Crystal record: Nb2VMn8Al (P3m1)

The starting structure is that of Nb3Mn8Al (P3m1), with the Nb on one of its sites replaced by V.

VASP relaxed the atoms and the lattice in PBE, with PBE PAW potentials (Al, V_pv, Mn_pv, Nb_pv), a 520 eV cutoff, Gaussian smearing of 0.1 eV and 7×7×4 k-points along the computed cell's own vectors. The spins are collinear and spin–orbit coupling is left out, so no moment has an orbital part. An atom's moment is the part within a sphere round it, so the atoms' moments needn't add up to the cell's. In a test, such moments on V to Ni lay typically 0.2 to 0.4 μB from measured ordered moments. In a test, a search of spin orders like the one below ended with antiparallel spins for three in four known antiferromagnets, and with parallel ones for seven in eight ferromagnets.

Computing times, on virtual CPUs of a shared Intel Xeon server
Method | k-points | Work | Runs | Total CPU time
PBE (VASP) | 7×7×4 | 1 cell of 12 atoms, relaxed | 7 | 20 h
A total includes any relaxation, mostly from another method's geometry, and further runs for band edges, spin states, other properties or references, whose cells and meshes can differ.

The PBE formation energy is against the pure elements, each relaxed by the same method, and has no fitted corrections. In a test on known compounds, such values lay typically 0.05 eV per atom from measured enthalpies, and over 0.18 in one case of ten. It doesn't show whether the crystal is stable against other compounds.

The crystal is trigonal, P3m1 (No. 156), with a = 4.737 Å, c = 7.777 Å. These and the sites are of the conventional cell, and the computed one has 12 atoms.

Element | Site | Position | Spin moment in PBE (μB)
Al | 1b | 1/3, 2/3, 0.5568 | 0.00
V | 1a | 0, 0, 0.4441 | −0.06
Mn | 1c | 2/3, 1/3, 0.4994 | 0.18
Mn | 1c | 2/3, 1/3, 0.0096 | 0.99
Mn | 3d | 0.3227, 0.1614, 0.7440 | 0.06
Mn | 3d | 0.0130, 0.5065, 0.2555 | −0.10
Nb | 1a | 0, 0, 0.0698 | −0.02
Nb | 1b | 1/3, 2/3, 0.9217 | −0.01

Net spin moment of the 12-atom cell: PBE gives 0.94 μB
Formation energy: PBE gives −0.155 eV/atom
Volume: PBE gives 12.59 Å³ per atom

In PBE the state given has parallel spins, and no gap or one of under 0.1 eV. Its spins started with sizes of 2.5 μB on V and 4 μB on Mn. The crystal was first relaxed from a start with parallel spins, and two other patterns of signs were then tried at that geometry. The first state is the one given. The nearest other had antiparallel spins that cancel, and lay within 1 meV per atom of Mn of it, above or below. So small a difference leaves the true order open. The relaxation kept the symmetry of the atoms and their starting spins. Any distortions of under 0.02 Å were then averaged out.